Relaxed structures: LiCl

In LiCl, every Cl atom was replaced by F or I. Each began in the structure of LiCl, and the atoms and the lattice relaxed within its symmetry.

LiCl (F-43m), relaxed in HSE06 (VASP):
{"group": "F-43m", "cell": {"a": 5.481}, "sites": [["Cl", "4c", 0.25, 0.25, 0.25], ["Li", "4a", 0, 0, 0]]}

LiCl (F-43m), relaxed in r2SCAN (VASP):
{"group": "F-43m", "cell": {"a": 5.446}, "sites": [["Cl", "4c", 0.25, 0.25, 0.25], ["Li", "4a", 0, 0, 0]]}

LiCl (F-43m), relaxed in PBEsol+SOC (Quantum ESPRESSO):
{"group": "F-43m", "cell": {"a": 5.442}, "sites": [["Cl", "4c", 0.25, 0.25, 0.25], ["Li", "4a", 0, 0, 0]]}

LiCl (F-43m), relaxed in rSCAN (GPAW):
{"group": "F-43m", "cell": {"a": 5.478}, "sites": [["Cl", "4c", 0.25, 0.25, 0.25], ["Li", "4a", 0, 0, 0]]}

LiCl (F-43m), relaxed in SCAN+rVV10 (VASP):
{"group": "F-43m", "cell": {"a": 5.413}, "sites": [["Cl", "4c", 0.25, 0.25, 0.25], ["Li", "4a", 0, 0, 0]]}

LiF (F-43m), relaxed in HSE06 (VASP):
{"group": "F-43m", "cell": {"a": 4.31}, "sites": [["F", "4c", 0.25, 0.25, 0.25], ["Li", "4a", 0, 0, 0]]}

LiF (F-43m), relaxed in PBEsol (ABINIT):
{"group": "F-43m", "cell": {"a": 4.306}, "sites": [["F", "4c", 0.25, 0.25, 0.25], ["Li", "4a", 0, 0, 0]]}

LiF (F-43m), relaxed in PBEsol+SOC (Quantum ESPRESSO):
{"group": "F-43m", "cell": {"a": 4.307}, "sites": [["F", "4c", 0.25, 0.25, 0.25], ["Li", "4a", 0, 0, 0]]}

LiF (F-43m), relaxed in rSCAN (GPAW):
{"group": "F-43m", "cell": {"a": 4.304}, "sites": [["F", "4c", 0.25, 0.25, 0.25], ["Li", "4a", 0, 0, 0]]}

LiF (F-43m), relaxed in SCAN+rVV10 (VASP):
{"group": "F-43m", "cell": {"a": 4.255}, "sites": [["F", "4c", 0.25, 0.25, 0.25], ["Li", "4a", 0, 0, 0]]}

LiI (F-43m), relaxed in HSE06 (VASP):
{"group": "F-43m", "cell": {"a": 6.399}, "sites": [["I", "4c", 0.25, 0.25, 0.25], ["Li", "4a", 0, 0, 0]]}

LiI (F-43m), relaxed in r2SCAN (VASP):
{"group": "F-43m", "cell": {"a": 6.395}, "sites": [["I", "4c", 0.25, 0.25, 0.25], ["Li", "4a", 0, 0, 0]]}

LiI (F-43m), relaxed in PBEsol+SOC (Quantum ESPRESSO):
{"group": "F-43m", "cell": {"a": 6.339}, "sites": [["I", "4c", 0.25, 0.25, 0.25], ["Li", "4a", 0, 0, 0]]}

LiI (F-43m), relaxed in rSCAN (GPAW):
{"group": "F-43m", "cell": {"a": 6.429}, "sites": [["I", "4c", 0.25, 0.25, 0.25], ["Li", "4a", 0, 0, 0]]}

LiI (F-43m), relaxed in SCAN+rVV10 (VASP):
{"group": "F-43m", "cell": {"a": 6.335}, "sites": [["I", "4c", 0.25, 0.25, 0.25], ["Li", "4a", 0, 0, 0]]}
